Relaxed structures: Ni2B

Biaxial strain was applied to Ni2B in the (001) plane. Positive strain is tensile. The atoms and the rest of the lattice relaxed, so that the only stress is the imposed one.

Ni2B (I4/mcm), -2% biaxial strain in the (001) plane, relaxed in r2SCAN:
{"group": "I4/mcm", "cell": {"a": 4.829, "c": 4.295}, "sites": [["B", "4a", 0, 0, 0.25], ["Ni", "8h", 0.1706, 0.3294, 0.5]]}

Ni2B (I4/mcm), -2% biaxial strain in the (001) plane, relaxed in PBEsol:
{"group": "I4/mcm", "cell": {"a": 4.821, "c": 4.292}, "sites": [["B", "4a", 0, 0, 0.25], ["Ni", "8h", 0.1705, 0.3295, 0.5]]}

Ni2B (I4/mcm), -2% biaxial strain in the (001) plane, relaxed in HSE06:
{"group": "I4/mcm", "cell": {"a": 4.8, "c": 4.335}, "sites": [["B", "4a", 0, 0, 0.25], ["Ni", "8h", 0.1722, 0.3278, 0.5]]}

Ni2B (I4/mcm), -2% biaxial strain in the (001) plane, relaxed in HSE03:
{"group": "I4/mcm", "cell": {"a": 4.805, "c": 4.336}, "sites": [["B", "4a", 0, 0, 0.25], ["Ni", "8h", 0.1723, 0.3277, 0.5]]}

Ni2B (I4/mcm), -1% biaxial strain in the (001) plane, relaxed in r2SCAN:
{"group": "I4/mcm", "cell": {"a": 4.878, "c": 4.253}, "sites": [["B", "4a", 0, 0, 0.25], ["Ni", "8h", 0.1697, 0.3303, 0.5]]}

Ni2B (I4/mcm), -1% biaxial strain in the (001) plane, relaxed in PBEsol:
{"group": "I4/mcm", "cell": {"a": 4.87, "c": 4.25}, "sites": [["B", "4a", 0, 0, 0.25], ["Ni", "8h", 0.1697, 0.3303, 0.5]]}

Ni2B (I4/mcm), -1% biaxial strain in the (001) plane, relaxed in HSE06:
{"group": "I4/mcm", "cell": {"a": 4.849, "c": 4.294}, "sites": [["B", "4a", 0, 0, 0.25], ["Ni", "8h", 0.1715, 0.3285, 0.5]]}

Ni2B (I4/mcm), -1% biaxial strain in the (001) plane, relaxed in HSE03:
{"group": "I4/mcm", "cell": {"a": 4.854, "c": 4.295}, "sites": [["B", "4a", 0, 0, 0.25], ["Ni", "8h", 0.1715, 0.3285, 0.5]]}

Ni2B (I4/mcm), +1% biaxial strain in the (001) plane, relaxed in r2SCAN:
{"group": "I4/mcm", "cell": {"a": 4.977, "c": 4.176}, "sites": [["B", "4a", 0, 0, 0.25], ["Ni", "8h", 0.1682, 0.3318, 0.5]]}

Ni2B (I4/mcm), +1% biaxial strain in the (001) plane, relaxed in PBEsol:
{"group": "I4/mcm", "cell": {"a": 4.968, "c": 4.171}, "sites": [["B", "4a", 0, 0, 0.25], ["Ni", "8h", 0.1681, 0.3319, 0.5]]}

Ni2B (I4/mcm), +1% biaxial strain in the (001) plane, relaxed in HSE06:
{"group": "I4/mcm", "cell": {"a": 4.947, "c": 4.214}, "sites": [["B", "4a", 0, 0, 0.25], ["Ni", "8h", 0.17, 0.33, 0.5]]}

Ni2B (I4/mcm), +1% biaxial strain in the (001) plane, relaxed in HSE03:
{"group": "I4/mcm", "cell": {"a": 4.952, "c": 4.213}, "sites": [["B", "4a", 0, 0, 0.25], ["Ni", "8h", 0.1699, 0.3301, 0.5]]}

Ni2B (I4/mcm), +2% biaxial strain in the (001) plane, relaxed in r2SCAN:
{"group": "I4/mcm", "cell": {"a": 5.026, "c": 4.138}, "sites": [["B", "4a", 0, 0, 0.25], ["Ni", "8h", 0.1674, 0.3326, 0.5]]}

Ni2B (I4/mcm), +2% biaxial strain in the (001) plane, relaxed in PBEsol:
{"group": "I4/mcm", "cell": {"a": 5.017, "c": 4.133}, "sites": [["B", "4a", 0, 0, 0.25], ["Ni", "8h", 0.1673, 0.3327, 0.5]]}

Ni2B (I4/mcm), +2% biaxial strain in the (001) plane, relaxed in HSE06:
{"group": "I4/mcm", "cell": {"a": 4.996, "c": 4.172}, "sites": [["B", "4a", 0, 0, 0.25], ["Ni", "8h", 0.1692, 0.3308, 0.5]]}

Ni2B (I4/mcm), +2% biaxial strain in the (001) plane, relaxed in HSE03:
{"group": "I4/mcm", "cell": {"a": 5.001, "c": 4.172}, "sites": [["B", "4a", 0, 0, 0.25], ["Ni", "8h", 0.1691, 0.3309, 0.5]]}

Ni2B (I4/mcm), +2% biaxial strain in the (001) plane, other dimensions held, relaxed in r2SCAN:
{"group": "I4/mcm", "cell": {"a": 5.026, "c": 4.214}, "sites": [["B", "4a", 0, 0, 0.25], ["Ni", "8h", 0.1688, 0.3312, 0.5]]}

Ni2B (I4/mcm), +2% biaxial strain in the (001) plane, other dimensions held, relaxed in PBEsol:
{"group": "I4/mcm", "cell": {"a": 5.017, "c": 4.21}, "sites": [["B", "4a", 0, 0, 0.25], ["Ni", "8h", 0.1687, 0.3313, 0.5]]}

Ni2B (I4/mcm), +2% biaxial strain in the (001) plane, other dimensions held, relaxed in HSE06:
{"group": "I4/mcm", "cell": {"a": 4.996, "c": 4.255}, "sites": [["B", "4a", 0, 0, 0.25], ["Ni", "8h", 0.1709, 0.3291, 0.5]]}

Ni2B (I4/mcm), +2% biaxial strain in the (001) plane, other dimensions held, relaxed in HSE03:
{"group": "I4/mcm", "cell": {"a": 5.001, "c": 4.255}, "sites": [["B", "4a", 0, 0, 0.25], ["Ni", "8h", 0.1708, 0.3292, 0.5]]}
